Orthorhombic SrGd2Tl2P4 from first principles

The starting structure is that of Sr3In2P4 (Pnnm), with the Sr on one of its sites replaced by Gd, and In replaced by Tl.

Method
VASP relaxed the atoms and the lattice in PBE+U, with PBE PAW potentials (P, Sr_sv, Gd, Tl_d), a 520 eV cutoff, Gaussian smearing of 0.1 eV, U = 6 eV on Gd f and 5×1×6 k-points along the computed cell's own vectors. The spins are collinear and spin–orbit coupling is left out, so no moment has an orbital part. An atom's moment is the part within a sphere round it, so the atoms' moments needn't add up to the cell's. In a test, a search of spin orders like the one below ended with antiparallel spins for three in four known antiferromagnets, and with parallel ones for seven in eight ferromagnets.

Computing times, on virtual CPUs of a shared server
Method | k-points | Work | Runs | Total CPU time
PBE+U (VASP) | 5×1×6 | 1 cell of 18 atoms, relaxed | 10 | 12 h
A total includes any relaxation, mostly from another method's geometry, and further runs for band edges, spin states, other properties or references, whose cells and meshes can differ.

The atoms moved far, or the cell changed much in shape, as it relaxed. So its bonds may not be those of the starting structure. The PBE+U formation energy is against the pure elements, each relaxed by the same method, and has no fitted corrections. In a test on known compounds, such values lay typically 0.05 eV per atom from measured enthalpies, and over 0.18 in one case of ten. It doesn't show whether the crystal is stable against other compounds.

Structure
The crystal is orthorhombic, Pnnm (No. 58), with a = 5.635 Å, b = 21.250 Å, c = 4.178 Å. These and the sites are of the conventional cell, and the computed one has 18 atoms.

Element | Site | Position | Spin moment in PBE+U (μB)
P | 4g | 0.4058, 0.2101, 0 | −0.05
P | 4g | 0.4076, 0.3997, 0 | −0.03
Sr | 2a | 0, 0, 0 | −0.01
Gd | 4g | 0.0948, 0.8031, 0 | 6.87
Tl | 4g | 0.0883, 0.6170, 0 | 0.00

Results
Property | Method and value
Net spin moment of the 18-atom cell | PBE+U gives 27.87 μB
Formation energy | PBE+U gives −0.797 eV/atom
Volume | PBE+U gives 27.79 Å³ per atom

In PBE+U the state given has parallel spins, and no gap or one of under 0.1 eV. Its spins started with sizes of 7 μB on Gd. The crystal was first relaxed from a start with parallel spins, and two other patterns of signs were then tried at that geometry. The first state is the one given. The nearest other had antiparallel spins that cancel, and lay within 1 meV per atom of Gd of it, above or below. So small a difference leaves the true order open. The relaxation kept the symmetry of the atoms and their starting spins. Any distortions of under 0.02 Å were then averaged out.